Relaxed structures: Ga4AlN2As3

One point defect at a time was put into Ga4AlN2As3: N vacancy (next to 4 Ga); As vacancy (site 2 of 3). The perfect cell has 30 atoms. Its lattice was held, and the atoms relaxed.

Ga4AlN2As3 (R3m), relaxed in r2SCAN+D3(BJ):
{"group": "R3m", "cell": {"a": 3.653, "c": 45.324}, "sites": [["Al", "3a", 0, 0, 0.1873], ["As", "3a", 0, 0, 0.0576], ["As", "3a", 0, 0, 0.241], ["As", "3a", 0, 0, 0.6493], ["Ga", "3a", 0, 0, 0.0047], ["Ga", "3a", 0, 0, 0.4134], ["Ga", "3a", 0, 0, 0.5962], ["Ga", "3a", 0, 0, 0.8009], ["N", "3a", 0, 0, 0.4562], ["N", "3a", 0, 0, 0.8438]]}

A neutral N vacancy (next to 4 Ga) in Ga4AlN2As3 (R3m), 30-atom cell, relaxed in r2SCAN:
29
Lattice="0 -6.3582 0 -5.5064 3.1791 0 1.8355 -1.0597 -15.1622" pbc="T T T"
Ga -0.007 -4.216 -14.895
Ga -1.798 -1.081 -14.895
Ga -3.694 2.114 -14.895
As -0.003 -4.055 -12.454
As -1.674 -1.153 -12.453
As -3.831 2.03 -12.454
Ga -3.672 -2.118 -11.579
Ga -1.837 1.06 -11.579
Ga -0.002 -2.118 -10.719
N -3.673 -2.117 -9.61
N -1.839 1.06 -9.61
Ga -0.002 -6.187 -9.166
Ga -1.985 -3.262 -9.166
Ga -3.523 -0.085 -9.166
N -1.661 -3.076 -7.23
N -0.002 -0.203 -7.23
N -3.849 0.103 -7.231
Al -0.002 -3.943 -6.712
Al -1.581 -1.207 -6.705
Al -3.928 1.973 -6.712
As 0.001 -4.23 -4.259
As -3.678 2.114 -4.259
As -1.824 -1.066 -4.241
Ga -1.834 -5.293 -3.243
Ga -3.675 -2.123 -3.243
Ga 0.009 -2.124 -3.188
As -1.833 -5.283 -0.794
As -3.684 -2.129 -0.794
As 0.018 -2.13 -0.755

A neutral N vacancy (next to 4 Ga) in Ga4AlN2As3 (R3m), 30-atom cell, relaxed in PBEsol (doubtful: it relaxed to a cell whose proportions differ from the given one's by over 8%):
29
Lattice="0 -6.3344 0 -5.4858 3.1672 0 1.8286 -1.0557 -15.2043" pbc="T T T"
Ga -0.003 -4.196 -14.913
Ga -1.801 -1.072 -14.912
Ga -3.682 2.101 -14.913
As 0 -3.932 -12.482
As -1.572 -1.204 -12.481
As -3.909 1.965 -12.482
Ga -3.656 -2.112 -11.643
Ga -1.828 1.055 -11.643
Ga 0.001 -2.112 -10.404
N -3.658 -2.11 -9.691
N -1.83 1.056 -9.691
Ga -0.001 -6.134 -9.224
Ga -2.003 -3.266 -9.224
Ga -3.484 -0.1 -9.224
N -0.002 -6.327 -7.222
N -1.836 -3.17 -7.222
N -3.65 -0.004 -7.223
Al -0.001 -4.206 -6.794
Al -1.815 -1.064 -6.787
Al -3.672 2.104 -6.794
As 0 -4.217 -4.293
As -1.822 -1.059 -4.271
As -3.662 2.108 -4.293
Ga -1.828 -5.27 -3.231
Ga -3.664 -2.116 -3.231
Ga 0.008 -2.116 -3.212
As -1.829 -5.261 -0.795
As -3.673 -2.12 -0.795
As 0.015 -2.12 -0.782

A neutral N vacancy (next to 4 Ga) in Ga4AlN2As3 (R3m), 30-atom cell, relaxed in r2SCAN+D3(BJ):
29
Lattice="0 -6.327 0 -5.4794 3.1635 0 1.8265 -1.0545 -15.1079" pbc="T T T"
Ga -0.005 -4.195 -14.835
Ga -1.79 -1.076 -14.835
Ga -3.675 2.102 -14.835
As -0.001 -4.013 -12.409
As -1.646 -1.159 -12.406
As -3.831 2.008 -12.409
Ga -3.653 -2.108 -11.545
Ga -1.827 1.054 -11.545
Ga -0.001 -2.108 -10.606
N -3.654 -2.107 -9.584
N -1.828 1.054 -9.584
Ga -0.002 -6.162 -9.144
Ga -1.971 -3.245 -9.144
Ga -3.509 -0.083 -9.144
N -1.685 -3.081 -7.195
N 0 -0.163 -7.195
N -3.798 0.084 -7.196
Al -0.005 -3.973 -6.704
Al -1.621 -1.173 -6.695
Al -3.867 1.991 -6.704
As 0.001 -4.21 -4.251
As -3.66 2.104 -4.251
As -1.817 -1.06 -4.231
Ga -1.826 -5.266 -3.225
Ga -3.658 -2.113 -3.225
Ga 0.009 -2.114 -3.178
As -1.824 -5.257 -0.792
As -3.665 -2.119 -0.792
As 0.019 -2.12 -0.757

A neutral As vacancy (site 2 of 3) in Ga4AlN2As3 (R3m), 30-atom cell, relaxed in r2SCAN:
29
Lattice="0 -6.3582 0 -5.5064 3.1791 0 1.8355 -1.0597 -15.1622" pbc="T T T"
Ga -0.021 -4.252 -14.975
Ga -1.835 -1.035 -14.975
Ga -3.649 2.107 -14.958
As 0.006 -4.236 -12.549
As -1.835 -1.066 -12.549
As -3.675 2.122 -12.527
Ga -3.67 -2.112 -11.519
Ga -0.006 -2.123 -11.519
Ga -1.828 1.056 -11.53
N -3.671 -2.105 -9.553
N -0.013 -2.127 -9.553
N -1.822 1.052 -9.561
Ga -1.813 -3.167 -9.054
Ga -3.67 -0.026 -9.054
Ga -0.024 0.014 -9.054
N -1.9 -3.219 -7.071
N 0.062 -0.036 -7.07
N -3.668 0.076 -7.071
Al -3.671 2.119 -6.847
Al -0.005 -4.24 -6.559
Al -1.837 -1.055 -6.559
As 0.001 -4.236 -4.111
As -1.838 -1.062 -4.111
Ga -3.675 -2.553 -3.262
Ga 0.374 -1.899 -3.262
Ga -2.205 1.273 -3.262
As -3.674 -2.116 -0.825
As -0.005 -2.119 -0.825
As -1.827 1.055 -0.826

A neutral As vacancy (site 2 of 3) in Ga4AlN2As3 (R3m), 30-atom cell, relaxed in PBEsol (doubtful: it relaxed to a cell whose proportions differ from the given one's by over 8%):
29
Lattice="0 -6.3344 0 -5.4858 3.1672 0 1.8286 -1.0557 -15.2043" pbc="T T T"
Ga -0.029 -4.241 -15.018
Ga -1.827 -1.022 -15.018
Ga -3.627 2.094 -15.002
As 0.005 -4.221 -12.593
As -1.828 -1.061 -12.593
As -3.661 2.114 -12.573
Ga -3.657 -2.105 -11.525
Ga -0.005 -2.115 -11.525
Ga -1.822 1.052 -11.534
N -3.657 -2.102 -9.568
N -0.009 -2.116 -9.568
N -1.819 1.05 -9.574
Ga -1.815 -3.16 -9.062
Ga -3.657 -0.015 -9.062
Ga -0.014 0.008 -9.061
N -1.884 -3.201 -7.078
N 0.054 -0.031 -7.077
N -3.656 0.064 -7.078
Al -3.657 2.111 -6.815
Al -0.002 -4.223 -6.578
Al -1.83 -1.054 -6.578
As 0 -4.218 -4.122
As -1.833 -1.059 -4.122
Ga -3.664 -2.578 -3.312
Ga -5.085 1.295 -3.312
Ga -2.227 1.286 -3.313
As -3.66 -2.1 -0.861
As -0.011 -2.115 -0.861
As -1.812 1.046 -0.863

A neutral As vacancy (site 2 of 3) in Ga4AlN2As3 (R3m), 30-atom cell, relaxed in r2SCAN+D3(BJ):
29
Lattice="0 -6.327 0 -5.4794 3.1635 0 1.8265 -1.0545 -15.1079" pbc="T T T"
Ga -0.022 -4.231 -14.923
Ga -1.826 -1.029 -14.923
Ga -3.631 2.096 -14.908
As 0.006 -4.215 -12.508
As -1.826 -1.061 -12.508
As -3.658 2.112 -12.489
Ga -3.652 -2.103 -11.475
Ga -0.005 -2.113 -11.475
Ga -1.82 1.051 -11.487
N -3.653 -2.097 -9.513
N -0.01 -2.115 -9.513
N -1.816 1.048 -9.522
Ga -1.808 -3.154 -9.018
Ga -3.652 -0.02 -9.018
Ga -0.019 0.011 -9.018
N -1.887 -3.201 -7.037
N 0.059 -0.034 -7.037
N -3.65 0.071 -7.037
Al -3.653 2.109 -6.8
Al -0.004 -4.219 -6.534
Al -1.828 -1.051 -6.534
As 0 -4.216 -4.096
As -1.828 -1.056 -4.096
Ga -3.656 -2.549 -3.259
Ga 0.38 -1.887 -3.259
Ga -2.204 1.272 -3.26
As -3.656 -2.104 -0.832
As -0.006 -2.109 -0.832
As -1.818 1.049 -0.833
